Relaxed structures: MgCu2SiS4

In MgCu2SiS4, a fraction x of the S atoms was replaced by Te. Every composition used one cell of 16 atoms with 8 of these sites, and the atoms and the lattice relaxed.

MgCu2SiS4 (Pmn21), relaxed in HSE06 (VASP):
{"group": "Pmn2_1", "cell": {"a": 7.558, "b": 6.457, "c": 6.189}, "sites": [["Cu", "4b", 0.2476, 0.8222, 0.9995], ["Mg", "2a", 0, 0.6545, 0.5106], ["S", "2a", 0, 0.308, 0.6632], ["S", "2a", 0, 0.6366, 0.1129], ["S", "4b", 0.2278, 0.1645, 0.1269], ["Si", "2a", 0, 0.3225, 0.0076]]}

MgCu2SiS4 (Pmn21), relaxed in PBEsol (VASP):
{"group": "Pmn2_1", "cell": {"a": 7.52, "b": 6.351, "c": 6.134}, "sites": [["Cu", "4b", 0.2479, 0.8222, 0.9995], ["Mg", "2a", 0, 0.656, 0.5098], ["S", "2a", 0, 0.3011, 0.6582], ["S", "2a", 0, 0.6446, 0.1086], ["S", "4b", 0.2289, 0.1595, 0.132], ["Si", "2a", 0, 0.3213, 0.0076]]}

MgCu2SiTeS3 (Pmn21), relaxed in PBEsol (VASP):
{"group": "Pmn2_1", "cell": {"a": 7.819, "b": 6.412, "c": 6.436}, "sites": [["Cu", "4b", 0.2269, 0.8377, 0.9872], ["Mg", "2a", 0, 0.7119, 0.4975], ["S", "2a", 0, 0.6576, 0.1163], ["S", "4b", 0.2221, 0.1605, 0.14], ["Si", "2a", 0, 0.3323, 0.0329], ["Te", "2a", 0, 0.3069, 0.646]]}

MgCu2SiTeS3 (Pmn21), relaxed in r2SCAN (VASP):
{"group": "Pmn2_1", "cell": {"a": 7.82, "b": 6.483, "c": 6.478}, "sites": [["Cu", "4b", 0.227, 0.837, 0.9871], ["Mg", "2a", 0, 0.7062, 0.4976], ["S", "2a", 0, 0.6521, 0.1186], ["S", "4b", 0.2223, 0.1624, 0.1376], ["Si", "2a", 0, 0.3316, 0.0329], ["Te", "2a", 0, 0.3088, 0.6487]]}

MgCu2SiTe2S2 (Pmn21), relaxed in PBEsol (VASP):
{"group": "Pmn2_1", "cell": {"a": 8.053, "b": 6.803, "c": 6.526}, "sites": [["Cu", "4b", 0.2471, 0.8509, 0.9725], ["Mg", "2a", 0, 0.7029, 0.5563], ["S", "4b", 0.2198, 0.1481, 0.1299], ["Si", "2a", 0, 0.3045, 0.0241], ["Te", "2a", 0, 0.3028, 0.6396], ["Te", "2a", 0, 0.6624, 0.1222]]}

MgCu2SiTe2S2 (Pmn21), relaxed in r2SCAN (VASP):
{"group": "Pmn2_1", "cell": {"a": 8.057, "b": 6.857, "c": 6.595}, "sites": [["Cu", "4b", 0.2488, 0.8537, 0.9743], ["Mg", "2a", 0, 0.6982, 0.5478], ["S", "4b", 0.2203, 0.1528, 0.1304], ["Si", "2a", 0, 0.3051, 0.0247], ["Te", "2a", 0, 0.3039, 0.6443], ["Te", "2a", 0, 0.6606, 0.121]]}

MgCu2SiTe3S (Pc), relaxed in PBEsol (VASP):
{"group": "Pc", "cell": {"a": 6.757, "b": 7.044, "c": 10.648, "beta": 128.67}, "sites": [["Cu", "2a", 0.2117, 0.1865, 0.2482], ["Cu", "2a", 0.7662, 0.1328, 0.7524], ["Mg", "2a", 0.5484, 0.3255, 0.02], ["S", "2a", 0.9053, 0.167, 0.2728], ["Si", "2a", 0.9995, 0.3178, 0.4827], ["Te", "2a", 0.1089, 0.3352, 0.9957], ["Te", "2a", 0.3653, 0.1387, 0.7285], ["Te", "2a", 0.6418, 0.2968, 0.4998]]}

MgCu2SiTe4 (Pmn21), relaxed in PBEsol (VASP):
{"group": "Pmn2_1", "cell": {"a": 8.578, "b": 7.277, "c": 6.985}, "sites": [["Cu", "4b", 0.2475, 0.8257, 0.0016], ["Mg", "2a", 0, 0.6542, 0.509], ["Si", "2a", 0, 0.3259, 0.0076], ["Te", "2a", 0, 0.2958, 0.6434], ["Te", "2a", 0, 0.6612, 0.108], ["Te", "4b", 0.2347, 0.1529, 0.1379]]}

MgCu2SiTe4 (Pmn21), relaxed in r2SCAN (VASP):
{"group": "Pmn2_1", "cell": {"a": 8.611, "b": 7.335, "c": 7.036}, "sites": [["Cu", "4b", 0.2482, 0.8262, 0.0018], ["Mg", "2a", 0, 0.6552, 0.5081], ["Si", "2a", 0, 0.326, 0.0073], ["Te", "2a", 0, 0.3004, 0.6454], ["Te", "2a", 0, 0.6581, 0.1095], ["Te", "4b", 0.2344, 0.1552, 0.1366]]}
